Computed properties of ZrHf3Si2Ge2 (Pm)

This crystal was derived from ZrTi3Si2Ge2 (Pm; itself made from TiSi by substitution) by replacing Ti by Hf.

How was it computed?
VASP relaxed the cell in PBEsol, with PBE PAW potentials (Si, Ge_d, Zr_sv, Hf_pv), a 500 eV cutoff, Gaussian smearing of 0.1 eV. A copy was also relaxed with the machine-learned potential SevenNet-l3i5.

Computing times, on virtual CPUs of a shared server
Method | k-points | One run
PBEsol (VASP) | 8×10×5 | 2.3 min on 4 CPUs
r2SCAN (VASP) | 8×10×5 | 2.6 min on 12 CPUs
SevenNet-l3i5 | n/a | under 1 s on 1 CPU
One run is the wall time to compute the 8-atom cell from scratch, at fixed geometry with those k-points, plus any analysis of its bands, orbitals and charges, which differs between methods.

The density of states is a broadened average over interpolated bands, and can be 20% or more from the value at the Fermi level itself.

Where are the atoms?
Monoclinic, Pm (No. 6), with a = 5.285 Å, b = 3.761 Å, c = 7.443 Å, β = 110.7°
Si 1a (0.532, 0, 0.208), 1b (0.866, 1/2, 0.793)
Hf 1b (0.413, 1/2, 0.424), 1b (0.405, 1/2, 0.931), 1a (0.993, 0, 0.070)
Ge 1a (0.532, 0, 0.709), 1b (0.867, 1/2, 0.290)
Zr 1a (0.986, 0, 0.576)

What does the calculation predict?
Property | Method and value
Formation energy (eV/atom) | PBEsol gives −0.837, SevenNet-l3i5 gives −0.770
Volume per atom (Å³) | PBEsol gives 17.30, SevenNet-l3i5 gives 18.01
Bulk modulus (GPa) | SevenNet-l3i5 gives 123
Density of states at E_F (states/eV per atom) | PBEsol gives 0.26

It has no band gap in PBEsol, and the states at the Fermi level are mainly Hf d and Zr d.

What is known of its stability?
At 0 K, SevenNet-l3i5 finds no imaginary vibration in a supercell of 32 atoms.